Computed properties of Ge4SSeTe2 (P4/mmm)

The starting structure is that of GeSe (Fm-3m), with 1/2 of the Se replaced by Te and 1/4 of the Se replaced by S in one ordered arrangement.

Structure relaxed by r2SCAN in the program VASP. Also run on that structure: HLE17 (VASP). Relaxed separately: PBEsol (VASP) and the machine-learned potential SevenNet-l3i5.

Computing times, on virtual CPUs of a shared Intel Xeon server
Method | k-points | One run
r2SCAN (VASP) | 9×9×3 | not given
r2SCAN (GPAW) | 9×9×3 | 3.8 min on 2 CPUs
PBEsol (VASP) | 9×9×3 | not given
SCAN (VASP) | 9×9×3 | not given
HLE17 (VASP) | 9×9×3 | not given
SevenNet-l3i5 | n/a | under 1 s on 1 CPU
One run is the wall time to compute the 8-atom cell from scratch, at fixed geometry with those k-points, plus any analysis of its bands, orbitals and charges, which differs between methods.

A machine-learned potential finds that this structure, once disturbed, distorts and gains at least 66 meV per atom. Spin-orbit coupling is left out of the properties listed below, though the crystal holds Te. The formation energy's elemental references include the S8 molecule. HLE17 is the meta-GGA TPSS with its exchange raised by a quarter and its correlation halved, for band gaps.

The crystal is tetragonal (P4/mmm). Its primitive cell in JSON:
{"lattice_angstrom": [[4.0775, 0.0, 0.0], [0.0, 4.0775, 0.0], [0.0, 0.0, 11.5276]], "species": ["S", "Ge", "Ge", "Ge", "Ge", "Se", "Te", "Te"], "fractional": [[0.5, 0.5, 0.0], [0.0, 0.0, 0.0], [0.5, 0.5, 0.7595], [0.0, 0.0, 0.5], [0.5, 0.5, 0.2405], [0.5, 0.5, 0.5], [0.0, 0.0, 0.7509], [0.0, 0.0, 0.2491]]}

Property | Method and value
Band gap (eV) | r2SCAN gives 0.00, PBEsol gives 0.00, HLE17 gives 0.17
Formation energy (eV/atom) | r2SCAN gives −0.002, PBEsol gives −0.101, SevenNet-l3i5 gives −0.094
Volume per atom (Å³) | r2SCAN gives 23.96, PBEsol gives 23.23, SevenNet-l3i5 gives 24.51
Bulk modulus (GPa) | SevenNet-l3i5 gives 53

It has no band gap in r2SCAN.

At 0 K, SevenNet-l3i5 finds it unstable, with imaginary vibration at the zone centre (down to 145i cm⁻¹).